Monoclinic Na3Y3Se5S from first principles

Na3Y3Se5S was derived from NaYS2 (R-3m) by replacing 83.3% of the S by Se in an ordered pattern.

Structure relaxed by r2SCAN in our DFT code. Also run on that structure: the hybrid HSE06@PBE (GPAW). Relaxed separately: PBEsol (our DFT code).

Computing times, on virtual CPUs of a shared Intel Xeon (Granite Rapids) server
Method | k-points | One run
r2SCAN (our DFT code) | 4×4×4 | 4.5 min on 1 CPU
PBEsol (our DFT code) | 4×4×4 | 3.1 min on 1 CPU
TPSS (VASP) | 4×4×4 | not given
HSE06@PBE (GPAW) | 2×2×2 | not given
One run is the wall time to compute the 12-atom cell from scratch, at fixed geometry with those k-points, plus any analysis of its bands, orbitals and charges, which differs between methods.

The formation energy's elemental references include the S8 molecule.

The crystal is monoclinic (Cm). Its primitive cell in extended XYZ format, in Å:
12
Lattice="6.1573 -3.5549 -0.0006 6.1572 3.5547 -0.0003 -2.0529 1.1853 6.8813" pbc="T T T"
Na 0.045 0.026 0.015
Na 4.058 0.027 0.013
Na 8.21 -0.052 0.014
Se 6.145 3.548 5.031
Se 4.117 -0.007 5.031
Se 8.209 0.013 5.031
Se 6.157 1.186 1.817
Se 10.26 1.184 1.817
S 2.054 1.184 1.944
Y 2.052 -1.151 3.418
Y 6.187 -1.202 3.411
Y 4.075 2.353 3.418

Property | Method and value
Band gap (eV) | r2SCAN gives 2.34, HSE06@PBE gives 2.90, PBEsol gives 1.78
Formation energy (eV/atom) | r2SCAN gives −2.029, PBEsol gives −1.747
Volume per atom (Å³) | r2SCAN gives 25.10, PBEsol gives 24.45
Mean static permittivity | r2SCAN gives 12.8, PBEsol gives 14.0
Bulk modulus (GPa) | PBEsol gives 42
Harmonic-mean hole mass (m_e) | r2SCAN gives 0.51, PBEsol gives 0.44

In r2SCAN the gap is indirect; the valence edge is mainly Se p; the conduction edge is mainly Y d.

At 0 K, r2SCAN finds no imaginary vibration at the zone centre. Its r2SCAN energy of mixing from NaYS2 and NaYSe2 in the R-3m structure is +3 meV/atom.